Magnetic moments of Eu2Sr3Sn2P6 (Pbam)

The starting structure is that of Sr5Sn2P6 (Pbam), with the Sr on one of its sites replaced by Eu.

Method
VASP relaxed the atoms and the lattice in PBE+U, with PBE PAW potentials (P, Sr_sv, Sn_d, Eu), a 520 eV cutoff, Gaussian smearing of 0.1 eV, U = 6 eV on Eu f and 2×2×6 k-points along the computed cell's own vectors. The spins are collinear and spin–orbit coupling is left out, so no moment has an orbital part. An atom's moment is the part within a sphere round it, so the atoms' moments needn't add up to the cell's. In a test, a search of spin orders like the one below ended with antiparallel spins for three in four known antiferromagnets, and with parallel ones for seven in eight ferromagnets.

Computing times, on virtual CPUs of a shared Intel Xeon server
Method | k-points | Work | Runs | Total CPU time
PBE+U (VASP) | 2×2×6 | 1 cell of 26 atoms, relaxed | 4 | 23 h
A total includes any relaxation, mostly from another method's geometry, and further runs for band edges, spin states, other properties or references, whose cells and meshes can differ.

The PBE+U formation energy is against the pure elements, each relaxed by the same method, and has no fitted corrections. In a test on known compounds, such values lay typically 0.05 eV per atom from measured enthalpies, and over 0.18 in one case of ten. It doesn't show whether the crystal is stable against other compounds.

Results
Property | Method and value
Net spin moment of the 26-atom cell | PBE+U gives 27.97 μB
Formation energy | PBE+U gives −0.873 eV/atom
Volume | PBE+U gives 27.05 Å³ per atom

In PBE+U the state given has parallel spins, and a gap at the computed k-points. Its spins started with sizes of 7 μB on Eu. The crystal was first relaxed from a start with parallel spins, and two other patterns of signs were then tried at that geometry. The first state is the one given. The nearest other had antiparallel spins that cancel, and lay within 1 meV per atom of Eu of it, above or below. So small a difference leaves the true order open. The relaxation kept the symmetry of the atoms and their starting spins. Any distortions of under 0.02 Å were then averaged out.

Structure
The crystal is orthorhombic (Pbam). Its 26-atom cell in fractional coordinates:
a, b, c = 12.247, 13.814, 4.157 Å; α, β, γ = 90°, 90°, 90°
P 0.6337 0.3052 0
P 0.0792 0.6054 0.5
P 0.4208 0.1054 0.5
P 0.5792 0.8946 0.5
P 0.6705 0.5769 0.5
P 0.3295 0.4231 0.5
P 0.1705 0.9231 0.5
P 0.8295 0.0769 0.5
P 0.9208 0.3946 0.5
P 0.8663 0.8052 0
P 0.3663 0.6948 0
P 0.1337 0.1948 0
Sr 0.6283 0.0694 0
Sr 0.1283 0.4306 0
Sr 0.8717 0.5694 0
Sr 0.5 0.5 0
Sr 0 0 0
Sr 0.3717 0.9306 0
Sn 0.2855 0.6042 0.5
Sn 0.2145 0.1042 0.5
Sn 0.7855 0.8958 0.5
Sn 0.7145 0.3958 0.5
Eu 0.6205 0.742 0
Eu 0.8795 0.242 0
Eu 0.1205 0.758 0
Eu 0.3795 0.258 0

Spin moments in μB, in the same order of atoms:
PBE+U: −0.01 −0.02 −0.02 −0.02 −0.01 −0.01 −0.01 −0.01 −0.02 −0.01 −0.01 −0.01 0.00 0.00 0.00 0.00 0.00 0.00 0.00 0.00 0.00 0.00 6.72 6.72 6.72 6.72